Relaxed structures: HfTa3V4C8

In HfTa3V4C8, one V atom in 8 (site 2 of 4) was replaced by Nb, Mo or W. All runs used one cell of 32 atoms, in which the atoms and the lattice relaxed.

Nb substituting for V (site 2 of 4) in HfTa3V4C8 (Pm), 1 in 8, relaxed in r2SCAN:
32
Lattice="0 -6.1843 0 -5.3645 3.0922 -0.0067 1.7754 -3.0922 -10.0203" pbc="T T T"
C 0.88 -7.731 -8.729
C -1.801 -6.184 -8.728
C 0.88 -4.638 -8.729
C -1.799 -3.092 -8.729
Ta -0.005 -6.184 -7.461
V -2.691 -4.651 -7.486
Ta -0.021 -3.092 -7.481
V -2.691 -1.533 -7.486
C -3.566 0 -6.268
C -0.943 -4.611 -6.225
C -3.534 -3.092 -6.247
C -0.943 -1.573 -6.225
V -1.842 -3.092 -5.052
Ta -4.461 -1.533 -4.928
Nb -1.817 0 -4.948
Ta -4.461 1.533 -4.928
C 0.003 -6.184 -3.675
C -2.67 -4.594 -3.719
C -0.049 -3.092 -3.717
C -2.67 -1.59 -3.719
V -0.961 -4.561 -2.575
V -3.479 -3.092 -2.568
V -0.961 -1.624 -2.575
V -3.533 0 -2.475
C -4.42 -1.531 -1.391
C -1.832 0 -1.365
C -4.42 1.531 -1.391
C -1.815 -3.092 -1.343
Hf 0.005 -6.184 -0.093
Ta -2.685 -4.629 -0.046
Ta -2.685 -1.556 -0.046
Hf -5.355 0 -0.05

Nb substituting for V (site 2 of 4) in HfTa3V4C8 (Pm), 1 in 8, relaxed in PBEsol:
32
Lattice="0 -6.1454 0 -5.326 3.0727 -0.0061 1.7637 -3.0727 -9.958" pbc="T T T"
C 0.881 -7.681 -8.673
C -1.792 -6.145 -8.669
C 0.881 -4.61 -8.673
C -1.793 -3.073 -8.67
Ta -0.007 -6.145 -7.419
V -2.674 -4.618 -7.441
Ta -0.021 -3.073 -7.433
V -2.674 -1.528 -7.441
C -0.943 -4.579 -6.181
C -3.497 -3.073 -6.21
C -0.943 -1.566 -6.181
C -3.533 0 -6.233
V -1.819 -3.073 -4.98
Ta -4.428 -1.527 -4.908
Nb -1.798 0 -4.918
Ta -4.428 1.527 -4.908
C -2.648 -4.565 -3.69
C -0.048 -3.073 -3.687
C -2.648 -1.58 -3.69
C 0.003 -6.145 -3.641
V -0.949 -4.548 -2.549
V -3.468 -3.073 -2.546
V -0.949 -1.597 -2.549
V -3.509 0 -2.488
C -4.394 -1.526 -1.397
C -1.813 0 -1.366
C -4.394 1.526 -1.397
C -1.803 -3.073 -1.344
Hf 0.006 -6.145 -0.086
Hf 0.009 -3.073 -0.053
Ta -2.665 -4.603 -0.046
Ta -2.665 -1.543 -0.046

Mo substituting for V (site 2 of 4) in HfTa3V4C8 (Pm), 1 in 8, relaxed in r2SCAN:
32
Lattice="0 -6.1662 0 -5.357 3.0831 -0.0148 1.7578 -3.0831 -9.9995" pbc="T T T"
C 0.862 -7.704 -8.708
C -1.807 -6.166 -8.708
C 0.862 -4.628 -8.708
C -1.812 -3.083 -8.712
V -2.696 -4.6 -7.458
Ta -0.021 -3.083 -7.457
V -2.696 -1.566 -7.458
Ta -0.038 -6.166 -7.445
C -3.569 0 -6.262
C -0.961 -4.601 -6.198
C -3.543 -3.083 -6.238
C -0.961 -1.566 -6.198
V -1.842 -3.083 -5.037
Mo -1.868 0 -4.965
Ta -4.456 -1.543 -4.929
Ta -4.456 1.543 -4.929
C -0.024 -6.166 -3.686
C -2.664 -4.592 -3.724
C -0.055 -3.083 -3.716
C -2.664 -1.574 -3.724
V -0.968 -4.622 -2.591
V -0.968 -1.544 -2.591
V -3.465 -3.083 -2.541
V -3.509 0 -2.5
C -1.813 -3.083 -1.356
C -4.408 -1.536 -1.4
C -1.819 0 -1.364
C -4.408 1.536 -1.4
Hf -5.342 -3.083 -0.089
Hf 0.006 -3.083 -0.061
Ta -2.679 -4.628 -0.046
Ta -2.679 -1.538 -0.046

Mo substituting for V (site 2 of 4) in HfTa3V4C8 (Pm), 1 in 8, relaxed in PBEsol:
32
Lattice="0 -6.1314 0 -5.3164 3.0657 -0.0121 1.7494 -3.0657 -9.9385" pbc="T T T"
C 0.868 -7.66 -8.653
C 0.868 -4.602 -8.653
C -1.8 -3.066 -8.655
C -1.798 -6.131 -8.648
Ta -0.032 -6.131 -7.399
V -2.678 -4.567 -7.419
Ta -0.022 -3.066 -7.41
V -2.678 -1.564 -7.419
C -0.959 -4.575 -6.152
C -3.502 -3.066 -6.2
C -0.959 -1.557 -6.152
C -3.525 0 -6.223
V -1.819 -3.066 -4.968
Ta -4.419 -4.594 -4.906
Ta -4.419 -1.538 -4.906
Mo -1.835 0 -4.918
C -0.019 -6.131 -3.652
C -2.641 -4.567 -3.695
C -0.052 -3.066 -3.685
C -2.641 -1.565 -3.695
V -0.955 -4.595 -2.565
V -0.955 -1.536 -2.565
V -3.453 -3.066 -2.533
V -3.488 0 -2.507
C -1.8 -3.066 -1.355
C -4.381 -1.529 -1.405
C -1.804 0 -1.362
C -4.381 1.529 -1.405
Hf -5.302 -3.066 -0.084
Hf 0.007 -3.066 -0.065
Ta -2.657 -4.603 -0.043
Ta -2.657 -1.529 -0.043

W substituting for V (site 2 of 4) in HfTa3V4C8 (Pm), 1 in 8, relaxed in r2SCAN:
32
Lattice="0 -6.167 0 -5.357 3.0835 -0.0129 1.7613 -3.0835 -9.9981" pbc="T T T"
C 0.866 -7.708 -8.706
C -1.806 -6.167 -8.708
C 0.866 -4.626 -8.706
C -1.806 -3.084 -8.707
V -2.698 -4.612 -7.464
Ta -0.024 -3.084 -7.45
V -2.698 -1.555 -7.464
Ta -0.026 -6.167 -7.444
C -3.555 0 -6.252
C -0.961 -4.612 -6.191
C -3.541 -3.084 -6.237
C -0.961 -1.555 -6.191
V -1.843 -3.084 -5.041
W -1.855 0 -4.956
Ta -4.453 -1.537 -4.923
Ta -4.453 1.537 -4.923
C -0.033 -6.167 -3.691
C -2.659 -4.602 -3.729
C -0.054 -3.084 -3.714
C -2.659 -1.565 -3.729
V -0.969 -4.591 -2.586
V -3.458 -3.084 -2.56
V -0.969 -1.576 -2.586
V -3.52 0 -2.481
C -1.812 -3.084 -1.351
C -4.409 -1.533 -1.4
C -1.823 0 -1.364
C -4.409 1.533 -1.4
Hf 0.014 -6.167 -0.084
Hf 0.008 -3.084 -0.051
Ta -2.678 -4.624 -0.044
Ta -2.678 -1.543 -0.044

W substituting for V (site 2 of 4) in HfTa3V4C8 (Pm), 1 in 8, relaxed in PBEsol:
32
Lattice="0 -6.1326 0 -5.3183 3.0663 -0.0106 1.7527 -3.0663 -9.9391" pbc="T T T"
C 0.87 -7.665 -8.654
C 0.87 -4.6 -8.654
C -1.797 -3.066 -8.652
C -1.798 -6.133 -8.65
Ta -0.022 -6.133 -7.402
V -2.681 -4.587 -7.426
Ta -0.024 -3.066 -7.404
V -2.681 -1.545 -7.426
C -3.501 -3.066 -6.201
C -3.518 0 -6.218
C -0.958 -4.585 -6.148
C -0.958 -1.548 -6.148
V -1.82 -3.066 -4.969
Ta -4.416 -1.53 -4.903
W -1.825 0 -4.915
Ta -4.416 1.53 -4.903
C -0.025 -6.133 -3.656
C -2.637 -4.574 -3.699
C -0.051 -3.066 -3.685
C -2.637 -1.558 -3.699
V -0.955 -4.569 -2.56
V -0.955 -1.564 -2.56
V -3.45 -3.066 -2.547
V -3.498 0 -2.492
C -4.384 -1.527 -1.405
C -1.808 0 -1.363
C -4.384 1.527 -1.405
C -1.8 -3.066 -1.349
Hf 0.011 -6.133 -0.08
Hf 0.008 -3.066 -0.058
Ta -2.659 -4.598 -0.043
Ta -2.659 -1.534 -0.043
